Relaxed structures: TiCr5Ga2

In TiCr5Ga2, every Ti atom was replaced by Zr or Hf. Each began in the structure of TiCr5Ga2, and the atoms and the lattice relaxed within its symmetry.

TiCr5Ga2 (P-4m2), relaxed in SOGGA11 (VASP):
{"group": "P-4m2", "cell": {"a": 4.763, "c": 4.718}, "sites": [["Cr", "1d", 0, 0, 0.5], ["Cr", "4k", 0.2553, 0.5, 0.7471], ["Ga", "2g", 0, 0.5, 0.2542], ["Ti", "1a", 0, 0, 0]]}

TiCr5Ga2 (P-4m2), relaxed in HSE06 (our DFT code):
{"group": "P-4m2", "cell": {"a": 4.655, "c": 4.537}, "sites": [["Cr", "1d", 0, 0, 0.5], ["Cr", "4k", 0.268, 0.5, 0.749], ["Ga", "2g", 0, 0.5, 0.256], ["Ti", "1a", 0, 0, 0]]}

ZrCr5Ga2 (P-4m2), relaxed in PBEsol (our DFT code):
{"group": "P-4m2", "cell": {"a": 4.739, "c": 4.65}, "sites": [["Cr", "1d", 0, 0, 0.5], ["Cr", "4k", 0.2728, 0.5, 0.754], ["Ga", "2g", 0, 0.5, 0.2747], ["Zr", "1a", 0, 0, 0]]}

ZrCr5Ga2 (P-4m2), relaxed in SOGGA11 (VASP):
{"group": "P-4m2", "cell": {"a": 4.877, "c": 4.755}, "sites": [["Cr", "1d", 0, 0, 0.5], ["Cr", "4k", 0.274, 0.5, 0.7544], ["Ga", "2g", 0, 0.5, 0.2726], ["Zr", "1a", 0, 0, 0]]}

ZrCr5Ga2 (P-4m2), relaxed in HSE06 (our DFT code):
{"group": "P-4m2", "cell": {"a": 4.782, "c": 4.651}, "sites": [["Cr", "1d", 0, 0, 0.5], ["Cr", "4k", 0.2852, 0.5, 0.7599], ["Ga", "2g", 0, 0.5, 0.2822], ["Zr", "1a", 0, 0, 0]]}

HfCr5Ga2 (P-4m2), relaxed in PBEsol (our DFT code):
{"group": "P-4m2", "cell": {"a": 4.702, "c": 4.682}, "sites": [["Cr", "1d", 0, 0, 0.5], ["Cr", "4k", 0.267, 0.5, 0.7547], ["Ga", "2g", 0, 0.5, 0.2741], ["Hf", "1a", 0, 0, 0]]}

HfCr5Ga2 (P-4m2), relaxed in SOGGA11 (VASP):
{"group": "P-4m2", "cell": {"a": 4.841, "c": 4.819}, "sites": [["Cr", "1d", 0, 0, 0.5], ["Cr", "4k", 0.2684, 0.5, 0.7547], ["Ga", "2g", 0, 0.5, 0.2735], ["Hf", "1a", 0, 0, 0]]}

HfCr5Ga2 (P-4m2), relaxed in HSE06 (our DFT code):
{"group": "P-4m2", "cell": {"a": 4.74, "c": 4.695}, "sites": [["Cr", "1d", 0, 0, 0.5], ["Cr", "4k", 0.2802, 0.5, 0.7621], ["Ga", "2g", 0, 0.5, 0.2839], ["Hf", "1a", 0, 0, 0]]}
